Relaxed structures: Hf6AgSb2

Films of Hf6AgSb2 with (10-10) faces were cut to different thicknesses. Each has the bulk's composition, and bare surfaces. Indices refer to the conventional cell of the ordered crystal (P-62m). The in-plane lattice was held at the bulk's, and all atoms relaxed.

Hf6AgSb2 (P-62m), relaxed in PBEsol:
{"group": "P-62m", "cell": {"a": 7.684, "c": 3.683}, "sites": [["Ag", "1a", 0, 0, 0], ["Hf", "3f", 0, 0.4035, 0], ["Hf", "3g", 0, 0.7444, 0.5], ["Sb", "2d", "1/3", "2/3", 0.5]]}

The (10-10) surface of Hf6AgSb2 (P-62m), 6.7 Å film, relaxed in r2SCAN:
9
Lattice="3.7305 0 0 0 7.7278 0 0 0 18.3661" pbc="T T F"
Hf 0 2.23 6.781
Sb 1.865 7.65 6.906
Hf 1.865 4.731 7.246
Hf 1.865 1.997 9.183
Ag 0 4.157 9.183
Hf 0 7.127 9.183
Hf 1.865 4.731 11.12
Sb 1.865 7.65 11.46
Hf 0 2.23 11.585

The (10-10) surface of Hf6AgSb2 (P-62m), 6.7 Å film, relaxed in PBEsol:
9
Lattice="3.6843 0 0 0 7.6834 0 0 0 18.3661" pbc="T T F"
Hf 0 2.239 6.809
Sb 1.842 7.62 6.91
Hf 1.842 4.755 7.313
Hf 1.842 1.944 9.183
Ag 0 4.067 9.183
Hf 0 7.02 9.183
Hf 1.842 4.755 11.054
Sb 1.842 7.62 11.456
Hf 0 2.239 11.557

The (10-10) surface of Hf6AgSb2 (P-62m), 13.3 Å film, relaxed in r2SCAN:
18
Lattice="3.7305 0 0 0 7.7278 0 0 0 25.017" pbc="T T F"
Hf 0 2.184 6.732
Sb 1.865 7.615 6.886
Hf 1.865 4.713 7.302
Ag 0 3.972 9.148
Hf 1.865 1.932 9.15
Hf 0 7.048 9.175
Hf 1.865 4.9 10.871
Sb 1.865 0.052 11.4
Hf 0 2.357 11.865
Hf 0 6.221 13.152
Sb 1.865 3.916 13.617
Hf 1.865 1.036 14.146
Hf 0 3.184 15.842
Ag 0 0.109 15.869
Hf 1.865 5.796 15.867
Hf 1.865 0.85 17.715
Sb 1.865 3.751 18.131
Hf 0 6.048 18.285

The (10-10) surface of Hf6AgSb2 (P-62m), 13.3 Å film, relaxed in PBEsol:
18
Lattice="3.6843 0 0 0 7.6834 0 0 0 25.017" pbc="T T F"
Hf 0 2.197 6.774
Sb 1.842 7.576 6.912
Hf 1.842 4.711 7.359
Hf 1.842 1.902 9.158
Ag 0 3.937 9.184
Hf 0 6.984 9.191
Hf 1.842 4.874 10.896
Sb 1.842 0.048 11.402
Hf 0 2.346 11.86
Hf 0 6.188 13.157
Sb 1.842 3.89 13.615
Hf 1.842 1.033 14.12
Ag 0 0.096 15.833
Hf 0 3.142 15.826
Hf 1.842 5.743 15.859
Hf 1.842 0.869 17.658
Sb 1.842 3.734 18.105
Hf 0 6.038 18.243

The (10-10) surface of Hf6AgSb2 (P-62m), 20.0 Å film, relaxed in r2SCAN:
27
Lattice="3.7305 0 0 0 7.7278 0 0 0 31.6678" pbc="T T F"
Hf 0 2.162 6.711
Sb 1.865 7.592 6.865
Hf 1.865 4.691 7.286
Hf 1.865 1.908 9.129
Ag 0 3.946 9.128
Hf 0 7.024 9.157
Hf 1.865 4.878 10.847
Sb 1.865 0.033 11.38
Hf 0 2.347 11.844
Hf 0 6.198 13.127
Sb 1.865 3.908 13.603
Hf 1.865 1.028 14.129
Ag 0 0.05 15.834
Hf 0 3.172 15.834
Hf 1.865 5.811 15.834
Hf 1.865 1.028 17.539
Sb 1.865 3.908 18.065
Hf 0 6.198 18.54
Hf 0 2.347 19.824
Sb 1.865 0.033 20.287
Hf 1.865 4.878 20.821
Hf 1.865 1.908 22.539
Ag 0 3.946 22.54
Hf 0 7.024 22.511
Hf 1.865 4.691 24.382
Sb 1.865 7.592 24.803
Hf 0 2.162 24.956

The (10-10) surface of Hf6AgSb2 (P-62m), 20.0 Å film, relaxed in PBEsol:
27
Lattice="3.6843 0 0 0 7.6834 0 0 0 31.6678" pbc="T T F"
Hf 0 2.171 6.772
Sb 1.842 7.549 6.912
Hf 1.842 4.683 7.358
Hf 1.842 1.877 9.157
Ag 0 3.912 9.181
Hf 0 6.96 9.193
Hf 1.842 4.856 10.888
Sb 1.842 0.032 11.404
Hf 0 2.336 11.861
Hf 0 6.168 13.152
Sb 1.842 3.886 13.617
Hf 1.842 1.027 14.127
Ag 0 0.053 15.834
Hf 0 3.148 15.834
Hf 1.842 5.769 15.834
Hf 1.842 1.027 17.541
Sb 1.842 3.886 18.051
Hf 0 6.168 18.516
Hf 0 2.336 19.807
Sb 1.842 0.032 20.264
Hf 1.842 4.856 20.779
Hf 1.842 1.877 22.511
Ag 0 3.912 22.487
Hf 0 6.96 22.475
Hf 1.842 4.683 24.31
Sb 1.842 7.549 24.756
Hf 0 2.171 24.896
